Relaxed structures: RhPd3Ge4

One point defect at a time was put into RhPd3Ge4: Rh-on-Ge antisite (site 1 of 4); Pd interstitial. The perfect cell has 32 atoms. Its lattice was held, and the atoms relaxed.

A neutral Rh-on-Ge antisite (site 1 of 4) in RhPd3Ge4 (Pm), 32-atom cell, relaxed in r2SCAN:
32
Lattice="-5.7086 0 -6.2916 5.7507 0 -6.2939 5.7297 -7.022 -0.0011" pbc="T T T"
Ge 1.908 -1.565 -11.829
Ge 4.01 -3.462 -10.944
Pd 5.762 -5.279 -10.16
Pd 0.032 -1.743 -10.159
Pd 2.903 -5.189 -9.515
Pd 2.811 -1.914 -9.314
Ge 1.033 -3.556 -8.652
Ge 1.112 0 -8.676
Ge 4.74 -5.267 -7.71
Ge -0.99 -1.755 -7.709
Ge 4.703 -1.746 -7.738
Pd -2.853 0 -7.331
Pd 2.909 -3.596 -6.98
Pd 2.896 0 -7.008
Rh 0.058 -3.567 -6.31
Rh 5.788 -3.455 -6.311
Rh 0.04 0 -6.31
Ge 7.484 -5.24 -5.617
Ge 1.755 -1.783 -5.616
Ge 1.887 -5.457 -5.537
Ge 3.989 -3.56 -4.651
Rh -2.115 0 -4.741
Ge 3.957 0 -4.62
Pd 5.71 -5.247 -3.903
Pd -0.02 -1.775 -3.902
Pd 2.882 -1.833 -3.223
Pd 2.79 -5.108 -3.021
Ge 0.939 0 -2.49
Ge 1.012 -3.466 -2.359
Ge 4.682 -5.276 -1.445
Pd 2.888 -3.426 -0.687
Rh -0.024 0 -0.032

A neutral Rh-on-Ge antisite (site 1 of 4) in RhPd3Ge4 (Pm), 32-atom cell, relaxed in PBEsol:
32
Lattice="-5.6863 0 -6.2418 5.7269 0 -6.243 5.7066 -6.9804 -0.0006" pbc="T T T"
Ge 1.899 -1.563 -11.734
Ge 3.989 -3.443 -10.85
Pd 5.719 -5.25 -10.084
Pd 0.012 -1.73 -10.084
Pd 2.876 -5.155 -9.42
Pd 2.78 -1.906 -9.241
Ge 1.017 -3.545 -8.593
Ge 1.102 0 -8.619
Ge 4.675 -1.732 -7.685
Ge 4.727 -5.232 -7.635
Ge -0.979 -1.749 -7.634
Pd -2.818 0 -7.259
Pd 2.894 0 -6.97
Pd 2.909 -3.574 -6.938
Rh 0.074 -3.572 -6.245
Rh 5.781 -3.408 -6.246
Rh 0.057 0 -6.236
Ge 7.462 -5.203 -5.582
Ge 1.755 -1.777 -5.581
Ge 1.879 -5.418 -5.491
Rh -2.091 0 -4.682
Ge 3.969 -3.537 -4.608
Ge 3.926 0 -4.575
Pd 5.675 -5.234 -3.89
Pd -0.032 -1.747 -3.889
Pd 2.856 -1.825 -3.178
Pd 2.759 -5.074 -2.998
Ge 0.96 0 -2.473
Ge 0.997 -3.436 -2.35
Ge 4.655 -5.249 -1.443
Pd 2.888 -3.406 -0.695
Rh -0.016 0 -0.027

A neutral Pd interstitial in RhPd3Ge4 (Pm), 32-atom cell, relaxed in r2SCAN:
33
Lattice="-5.7086 0 -6.2916 5.7507 0 -6.2939 5.7297 -7.022 -0.0011" pbc="T T T"
Ge 1.61 -1.924 -12.102
Ge 3.94 -3.453 -10.953
Pd 5.641 -5.169 -10.202
Pd -0.089 -1.853 -10.201
Pd 2.851 -5.231 -9.467
Pd 2.985 -1.902 -9.304
Ge 1.066 -3.435 -8.671
Ge 1.008 0 -8.588
Ge 4.669 -5.328 -7.766
Ge -1.061 -1.694 -7.765
Ge 4.771 -1.817 -7.691
Pd -2.848 0 -7.1
Pd 2.93 -3.51 -7.037
Pd 2.904 0 -7.028
Rh 5.645 0 -6.362
Rh 5.729 -3.656 -6.307
Rh -0.001 -3.366 -6.306
Rh 0.05 0 -6.279
Ge 1.589 -5.098 -5.809
Ge 7.526 -5.285 -5.593
Ge 1.796 -1.737 -5.592
Ge 3.919 -3.569 -4.66
Ge 3.935 0 -4.616
Pd -3.869 0 -4.5
Ge -1.528 0 -4.485
Pd 5.775 -5.215 -3.846
Pd 0.046 -1.807 -3.845
Pd 2.83 -1.791 -3.175
Pd 2.964 -5.12 -3.011
Ge 1.045 -3.587 -2.378
Ge 1.038 0 -2.403
Ge 4.75 -5.205 -1.398
Pd 2.909 -3.512 -0.745

A neutral Pd interstitial in RhPd3Ge4 (Pm), 32-atom cell, relaxed in PBEsol:
33
Lattice="-5.6863 0 -6.2418 5.7269 0 -6.243 5.7066 -6.9804 -0.0006" pbc="T T T"
Ge 1.61 -1.916 -12.02
Ge 3.91 -3.426 -10.86
Pd 5.605 -5.136 -10.138
Pd -0.102 -1.845 -10.138
Pd 2.825 -5.196 -9.376
Pd 2.968 -1.871 -9.223
Ge 1.062 -3.403 -8.608
Ge 1.003 0 -8.511
Ge 4.646 -5.299 -7.706
Ge -1.061 -1.681 -7.705
Ge 4.759 -1.811 -7.625
Pd 2.93 -3.484 -6.992
Pd -2.831 0 -7.039
Pd 2.911 0 -6.977
Rh 5.711 -3.65 -6.251
Rh 0.005 -3.33 -6.25
Rh 5.624 0 -6.302
Rh 0.058 0 -6.216
Ge 1.589 -5.064 -5.778
Ge 7.509 -5.257 -5.548
Ge 1.802 -1.723 -5.547
Ge 3.89 -3.555 -4.618
Ge 3.916 0 -4.561
Pd -3.874 0 -4.465
Ge -1.534 0 -4.437
Pd 5.747 -5.175 -3.821
Pd 0.041 -1.805 -3.82
Pd 2.805 -1.785 -3.133
Pd 2.948 -5.109 -2.98
Ge 1.041 -3.577 -2.366
Ge 1.031 0 -2.39
Ge 4.739 -5.169 -1.383
Pd 2.91 -3.496 -0.749
